Relaxed structures: AlAsO4

Biaxial strain was applied to AlAsO4 in the (001) plane. Positive strain is tensile. The atoms and the rest of the lattice relaxed, so that the only stress is the imposed one.

AlAsO4 (I-4), -1.6% biaxial strain in the (001) plane, relaxed in PBEsol (VASP):
{"group": "I-4", "cell": {"a": 5.04, "c": 7.652}, "sites": [["Al", "2a", 0, 0, 0], ["As", "2c", 0, 0.5, 0.25], ["O", "8g", 0.1369, 0.7427, 0.1257]]}

AlAsO4 (I-4), -0.8% biaxial strain in the (001) plane, relaxed in PBEsol (VASP):
{"group": "I-4", "cell": {"a": 5.081, "c": 7.61}, "sites": [["Al", "2a", 0, 0, 0], ["As", "2c", 0, 0.5, 0.25], ["O", "8g", 0.1335, 0.7425, 0.1255]]}

AlAsO4 (I-4), +0.8% biaxial strain in the (001) plane, relaxed in PBEsol (VASP):
{"group": "I-4", "cell": {"a": 5.163, "c": 7.522}, "sites": [["Al", "2a", 0, 0, 0], ["As", "2c", 0, 0.5, 0.25], ["O", "8g", 0.1269, 0.7421, 0.1249]]}

AlAsO4 (I-4), +1.6% biaxial strain in the (001) plane, relaxed in PBEsol (VASP):
{"group": "I-4", "cell": {"a": 5.204, "c": 7.478}, "sites": [["Al", "2a", 0, 0, 0], ["As", "2c", 0, 0.5, 0.25], ["O", "8g", 0.1236, 0.7419, 0.1247]]}

AlAsO4 (I-4), +1.6% biaxial strain in the (001) plane, other dimensions held, relaxed in PBEsol (VASP):
{"group": "I-4", "cell": {"a": 5.204, "c": 7.566}, "sites": [["Al", "2a", 0, 0, 0], ["As", "2c", 0, 0.5, 0.25], ["O", "8g", 0.1206, 0.7424, 0.1252]]}
